Relaxed structures: EuCdSn

In EuCdSn, one Sn atom in 12 was replaced by Mg or Ga. All runs used one cell of 36 atoms, in which the atoms and the lattice relaxed.

EuCdSn (P63mc), spin-polarized, relaxed in PBEsol:
{"group": "P6_3mc", "cell": {"a": 4.887, "c": 7.587}, "sites": [["Cd", "2b", "1/3", "2/3", 0.795], ["Eu", "2a", 0, 0, 0.4992], ["Sn", "2b", "1/3", "2/3", 0.2125]]}

EuCdSn (P63mc), spin-polarized, relaxed in r2SCAN:
{"group": "P6_3mc", "cell": {"a": 4.939, "c": 7.853}, "sites": [["Cd", "2b", "1/3", "2/3", 0.7973], ["Eu", "2a", 0, 0, 0.4992], ["Sn", "2b", "1/3", "2/3", 0.2102]]}

Mg substituting for Sn in EuCdSn (P63mc), 1 in 12, spin-polarized, relaxed in PBEsol:
{"group": "P31m", "cell": {"a": 8.474, "c": 15.183}, "sites": [["Cd", "1a", 0, 0, 0.4034], ["Cd", "1a", 0, 0, 0.8961], ["Cd", "2b", "1/3", "2/3", 0.3995], ["Cd", "2b", "1/3", "2/3", 0.8967], ["Cd", "3c", 0, 0.3261, 0.6413], ["Cd", "3c", 0, 0.3329, 0.148], ["Eu", "3c", 0, 0.6627, 0.748], ["Eu", "3c", 0, 0.6652, 0.5007], ["Eu", "3c", 0, 0.6661, 0.2501], ["Eu", "3c", 0, 0.6668, 0.9996], ["Mg", "1a", 0, 0, 0.6112], ["Sn", "1a", 0, 0, 0.1057], ["Sn", "2b", "1/3", "2/3", 0.1066], ["Sn", "2b", "1/3", "2/3", 0.6091], ["Sn", "3c", 0, 0.3318, 0.3574], ["Sn", "3c", 0, 0.3322, 0.8549]]}

Mg substituting for Sn in EuCdSn (P63mc), 1 in 12, spin-polarized, relaxed in r2SCAN:
{"group": "P31m", "cell": {"a": 8.568, "c": 15.705}, "sites": [["Cd", "1a", 0, 0, 0.3941], ["Cd", "1a", 0, 0, 0.8971], ["Cd", "2b", "1/3", "2/3", 0.4025], ["Cd", "2b", "1/3", "2/3", 0.8976], ["Cd", "3c", 0, 0.3259, 0.6416], ["Cd", "3c", 0, 0.3322, 0.1489], ["Eu", "3c", 0, 0.6616, 0.7476], ["Eu", "3c", 0, 0.6646, 0.2504], ["Eu", "3c", 0, 0.6668, 0.9997], ["Eu", "3c", 0, 0.6681, 0.5012], ["Mg", "1a", 0, 0, 0.6163], ["Sn", "1a", 0, 0, 0.105], ["Sn", "2b", "1/3", "2/3", 0.1059], ["Sn", "2b", "1/3", "2/3", 0.6073], ["Sn", "3c", 0, 0.3318, 0.8541], ["Sn", "3c", 0, 0.3329, 0.3568]]}

Ga substituting for Sn in EuCdSn (P63mc), 1 in 12, spin-polarized, relaxed in PBEsol:
{"group": "P31m", "cell": {"a": 8.427, "c": 15.211}, "sites": [["Cd", "1a", 0, 0, 0.4032], ["Cd", "1a", 0, 0, 0.8972], ["Cd", "2b", "1/3", "2/3", 0.4011], ["Cd", "2b", "1/3", "2/3", 0.8964], ["Cd", "3c", 0, 0.3194, 0.6422], ["Cd", "3c", 0, 0.3334, 0.1486], ["Eu", "3c", 0, 0.6633, 0.7474], ["Eu", "3c", 0, 0.6664, 0.9994], ["Eu", "3c", 0, 0.6667, 0.2509], ["Eu", "3c", 0, 0.6721, 0.5024], ["Ga", "1a", 0, 0, 0.6001], ["Sn", "1a", 0, 0, 0.1064], ["Sn", "2b", "1/3", "2/3", 0.1063], ["Sn", "2b", "1/3", "2/3", 0.6082], ["Sn", "3c", 0, 0.332, 0.8546], ["Sn", "3c", 0, 0.3332, 0.3574]]}

Ga substituting for Sn in EuCdSn (P63mc), 1 in 12, spin-polarized, relaxed in r2SCAN:
{"group": "P31m", "cell": {"a": 8.518, "c": 15.739}, "sites": [["Cd", "1a", 0, 0, 0.4047], ["Cd", "1a", 0, 0, 0.8976], ["Cd", "2b", "1/3", "2/3", 0.4022], ["Cd", "2b", "1/3", "2/3", 0.8972], ["Cd", "3c", 0, 0.3186, 0.6424], ["Cd", "3c", 0, 0.3336, 0.1498], ["Eu", "3c", 0, 0.6629, 0.7471], ["Eu", "3c", 0, 0.6667, 0.9996], ["Eu", "3c", 0, 0.6669, 0.2512], ["Eu", "3c", 0, 0.6725, 0.5025], ["Ga", "1a", 0, 0, 0.5994], ["Sn", "1a", 0, 0, 0.1058], ["Sn", "2b", "1/3", "2/3", 0.1056], ["Sn", "2b", "1/3", "2/3", 0.6067], ["Sn", "3c", 0, 0.3319, 0.854], ["Sn", "3c", 0, 0.3333, 0.3565]]}
